Relaxed structures: Na3Li3P2

In Na3Li3P2, every Li atom was replaced by Cu, Ag or In. Each began in the structure of Na3Li3P2, and the atoms and the lattice relaxed within its symmetry.

Na3In3P2 (Pmmm), held on the lattice of Na3Li3P2, relaxed in PBEsol (VASP):
{"group": "Pmmm", "cell": {"a": 4.734, "b": 5.16, "c": 8.319}, "sites": [["In", "1h", 0.5, 0.5, 0.5], ["In", "2s", 0.5, 0, 0.1701], ["Na", "1e", 0, 0.5, 0], ["Na", "2q", 0, 0, 0.3411], ["P", "1a", 0, 0, 0], ["P", "1d", 0.5, 0, 0.5]]}
